Relaxed structures: Li2MgIr

In Li2MgIr, one Mg atom in 8 (next to 4 Ir, 4 Li and 6 Mg) was replaced by Ca, Mn or Cd. All runs used one cell of 32 atoms, in which the atoms and the lattice relaxed.

Li2MgIr (P-43m), relaxed in r2SCAN:
{"group": "P-43m", "cell": {"a": 6.153}, "sites": [["Ir", "4e", 0.2476, 0.2476, 0.7524], ["Li", "1a", 0, 0, 0], ["Li", "3d", 0, 0, 0.5], ["Li", "4e", 0.2309, 0.2309, 0.2309], ["Mg", "1b", 0.5, 0.5, 0.5], ["Mg", "3c", 0, 0.5, 0.5]]}

Li2MgIr (P-43m), relaxed in PBEsol:
{"group": "P-43m", "cell": {"a": 6.136}, "sites": [["Ir", "4e", 0.2467, 0.2467, 0.7533], ["Li", "1a", 0, 0, 0], ["Li", "3d", 0, 0, 0.5], ["Li", "4e", 0.2308, 0.2308, 0.2308], ["Mg", "1b", 0.5, 0.5, 0.5], ["Mg", "3c", 0, 0.5, 0.5]]}

Li2MgIr (P-43m), relaxed in HSE06:
{"group": "P-43m", "cell": {"a": 6.151}, "sites": [["Ir", "4e", 0.2477, 0.2477, 0.7523], ["Li", "1a", 0, 0, 0], ["Li", "3d", 0, 0, 0.5], ["Li", "4e", 0.2314, 0.2314, 0.2314], ["Mg", "1b", 0.5, 0.5, 0.5], ["Mg", "3c", 0, 0.5, 0.5]]}

Li2MgIr (P-43m), relaxed in HSE12s:
{"group": "P-43m", "cell": {"a": 6.145}, "sites": [["Ir", "4e", 0.2484, 0.2484, 0.7516], ["Li", "1a", 0, 0, 0], ["Li", "3d", 0, 0, 0.5], ["Li", "4e", 0.2318, 0.2318, 0.2318], ["Mg", "1b", 0.5, 0.5, 0.5], ["Mg", "3c", 0, 0.5, 0.5]]}

Ca substituting for Mg (next to 4 Ir, 4 Li and 6 Mg) in Li2MgIr (P-43m), 1 in 8, relaxed in r2SCAN:
{"group": "F-43m", "cell": {"a": 12.404}, "sites": [["Ca", "4d", 0.25, 0.25, 0.75], ["Ir", "16e", 0.1196, 0.1196, 0.6196], ["Ir", "16e", 0.1239, 0.1239, 0.1239], ["Li", "4a", 0, 0, 0], ["Li", "4b", 0, 0, 0.5], ["Li", "16e", 0.1104, 0.1104, 0.8896], ["Li", "16e", 0.1148, 0.1148, 0.3852], ["Li", "24f", 0, 0, 0.2492], ["Mg", "4c", 0.25, 0.25, 0.25], ["Mg", "24g", 0.0029, 0.25, 0.25]]}

Ca substituting for Mg (next to 4 Ir, 4 Li and 6 Mg) in Li2MgIr (P-43m), 1 in 8, relaxed in PBEsol:
{"group": "F-43m", "cell": {"a": 12.361}, "sites": [["Ca", "4d", 0.25, 0.25, 0.75], ["Ir", "16e", 0.1196, 0.1196, 0.6196], ["Ir", "16e", 0.1235, 0.1235, 0.1235], ["Li", "4a", 0, 0, 0], ["Li", "4b", 0, 0, 0.5], ["Li", "16e", 0.1107, 0.1107, 0.8893], ["Li", "16e", 0.1149, 0.1149, 0.3851], ["Li", "24f", 0, 0, 0.2493], ["Mg", "4c", 0.25, 0.25, 0.25], ["Mg", "24g", 0.0024, 0.25, 0.25]]}

Ca substituting for Mg (next to 4 Ir, 4 Li and 6 Mg) in Li2MgIr (P-43m), 1 in 8, relaxed in HSE06:
{"group": "F-43m", "cell": {"a": 12.4}, "sites": [["Ca", "4d", 0.25, 0.25, 0.75], ["Ir", "16e", 0.1195, 0.1195, 0.6195], ["Ir", "16e", 0.124, 0.124, 0.124], ["Li", "4a", 0, 0, 0], ["Li", "4b", 0, 0, 0.5], ["Li", "16e", 0.1105, 0.1105, 0.8895], ["Li", "16e", 0.1151, 0.1151, 0.3849], ["Li", "24f", 0, 0, 0.2492], ["Mg", "4c", 0.25, 0.25, 0.25], ["Mg", "24g", 0.0027, 0.25, 0.25]]}

Ca substituting for Mg (next to 4 Ir, 4 Li and 6 Mg) in Li2MgIr (P-43m), 1 in 8, relaxed in HSE12s:
{"group": "F-43m", "cell": {"a": 12.391}, "sites": [["Ca", "4d", 0.25, 0.25, 0.75], ["Ir", "16e", 0.1197, 0.1197, 0.6197], ["Ir", "16e", 0.1243, 0.1243, 0.1243], ["Li", "4a", 0, 0, 0], ["Li", "4b", 0, 0, 0.5], ["Li", "16e", 0.1106, 0.1106, 0.8894], ["Li", "16e", 0.1153, 0.1153, 0.3847], ["Li", "24f", 0, 0, 0.2492], ["Mg", "4c", 0.25, 0.25, 0.25], ["Mg", "24g", 0.0028, 0.25, 0.25]]}

Mn substituting for Mg (next to 4 Ir, 4 Li and 6 Mg) in Li2MgIr (P-43m), 1 in 8, spin-polarized, relaxed in r2SCAN:
{"group": "F-43m", "cell": {"a": 12.285}, "sites": [["Ir", "16e", 0.1238, 0.1238, 0.1238], ["Ir", "16e", 0.1276, 0.1276, 0.6276], ["Li", "4a", 0, 0, 0], ["Li", "4b", 0, 0, 0.5], ["Li", "16e", 0.1162, 0.1162, 0.3838], ["Li", "16e", 0.1173, 0.1173, 0.8827], ["Li", "24f", 0, 0, 0.2503], ["Mg", "4c", 0.25, 0.25, 0.25], ["Mg", "24g", 0.0002, 0.25, 0.25], ["Mn", "4d", 0.25, 0.25, 0.75]]}

Mn substituting for Mg (next to 4 Ir, 4 Li and 6 Mg) in Li2MgIr (P-43m), 1 in 8, spin-polarized, relaxed in PBEsol:
{"group": "F-43m", "cell": {"a": 12.244}, "sites": [["Ir", "16e", 0.1234, 0.1234, 0.1234], ["Ir", "16e", 0.1305, 0.1305, 0.6305], ["Li", "4a", 0, 0, 0], ["Li", "4b", 0, 0, 0.5], ["Li", "16e", 0.117, 0.117, 0.383], ["Li", "16e", 0.1183, 0.1183, 0.8817], ["Li", "24f", 0, 0, 0.2503], ["Mg", "4c", 0.25, 0.25, 0.25], ["Mg", "24g", 0.0011, 0.25, 0.25], ["Mn", "4d", 0.25, 0.25, 0.75]]}

Mn substituting for Mg (next to 4 Ir, 4 Li and 6 Mg) in Li2MgIr (P-43m), 1 in 8, spin-polarized, relaxed in HSE06:
{"group": "F-43m", "cell": {"a": 12.288}, "sites": [["Ir", "16e", 0.1239, 0.1239, 0.1239], ["Ir", "16e", 0.1257, 0.1257, 0.6257], ["Li", "4a", 0, 0, 0], ["Li", "4b", 0, 0, 0.5], ["Li", "16e", 0.1162, 0.1162, 0.3838], ["Li", "16e", 0.1168, 0.1168, 0.8832], ["Li", "24f", 0, 0, 0.2501], ["Mg", "4c", 0.25, 0.25, 0.25], ["Mg", "24g", 0.0002, 0.25, 0.75], ["Mn", "4d", 0.25, 0.25, 0.75]]}

Mn substituting for Mg (next to 4 Ir, 4 Li and 6 Mg) in Li2MgIr (P-43m), 1 in 8, spin-polarized, relaxed in HSE12s:
{"group": "F-43m", "cell": {"a": 12.284}, "sites": [["Ir", "16e", 0.1243, 0.1243, 0.1243], ["Ir", "16e", 0.125, 0.125, 0.625], ["Li", "4a", 0, 0, 0], ["Li", "4b", 0, 0, 0.5], ["Li", "16e", 0.1162, 0.1162, 0.3838], ["Li", "16e", 0.1165, 0.1165, 0.8835], ["Li", "24f", 0, 0, 0.25], ["Mg", "4c", 0.25, 0.25, 0.25], ["Mg", "24g", 0.0003, 0.25, 0.75], ["Mn", "4d", 0.25, 0.25, 0.75]]}

Cd substituting for Mg (next to 4 Ir, 4 Li and 6 Mg) in Li2MgIr (P-43m), 1 in 8, relaxed in r2SCAN:
{"group": "F-43m", "cell": {"a": 12.316}, "sites": [["Cd", "4d", 0.25, 0.25, 0.75], ["Ir", "16e", 0.121, 0.121, 0.621], ["Ir", "16e", 0.1237, 0.1237, 0.1237], ["Li", "4a", 0, 0, 0], ["Li", "4b", 0, 0, 0.5], ["Li", "16e", 0.1147, 0.1147, 0.3853], ["Li", "16e", 0.1157, 0.1157, 0.8843], ["Li", "24f", 0, 0, 0.25], ["Mg", "4c", 0.25, 0.25, 0.25], ["Mg", "24g", 0.0002, 0.25, 0.75]]}

Cd substituting for Mg (next to 4 Ir, 4 Li and 6 Mg) in Li2MgIr (P-43m), 1 in 8, relaxed in PBEsol:
{"group": "F-43m", "cell": {"a": 12.277}, "sites": [["Cd", "4d", 0.25, 0.25, 0.75], ["Ir", "16e", 0.1209, 0.1209, 0.6209], ["Ir", "16e", 0.1233, 0.1233, 0.1233], ["Li", "4a", 0, 0, 0], ["Li", "4b", 0, 0, 0.5], ["Li", "16e", 0.1149, 0.1149, 0.3851], ["Li", "16e", 0.116, 0.116, 0.884], ["Li", "24f", 0, 0, 0.2499], ["Mg", "4c", 0.25, 0.25, 0.25], ["Mg", "24g", 0.0005, 0.25, 0.75]]}

Cd substituting for Mg (next to 4 Ir, 4 Li and 6 Mg) in Li2MgIr (P-43m), 1 in 8, relaxed in HSE06:
{"group": "F-43m", "cell": {"a": 12.311}, "sites": [["Cd", "4d", 0.25, 0.25, 0.75], ["Ir", "16e", 0.1206, 0.1206, 0.6206], ["Ir", "16e", 0.1238, 0.1238, 0.1238], ["Li", "4a", 0, 0, 0], ["Li", "4b", 0, 0, 0.5], ["Li", "16e", 0.1151, 0.1151, 0.3849], ["Li", "16e", 0.1158, 0.1158, 0.8842], ["Li", "24f", 0, 0, 0.25], ["Mg", "4c", 0.25, 0.25, 0.25], ["Mg", "24g", 0.0006, 0.25, 0.75]]}

Cd substituting for Mg (next to 4 Ir, 4 Li and 6 Mg) in Li2MgIr (P-43m), 1 in 8, relaxed in HSE12s:
{"group": "F-43m", "cell": {"a": 12.301}, "sites": [["Cd", "4d", 0.25, 0.25, 0.75], ["Ir", "16e", 0.1208, 0.1208, 0.6208], ["Ir", "16e", 0.1242, 0.1242, 0.1242], ["Li", "4a", 0, 0, 0], ["Li", "4b", 0, 0, 0.5], ["Li", "16e", 0.1152, 0.1152, 0.3848], ["Li", "16e", 0.1159, 0.1159, 0.8841], ["Li", "24f", 0, 0, 0.25], ["Mg", "4c", 0.25, 0.25, 0.25], ["Mg", "24g", 0.0006, 0.25, 0.75]]}
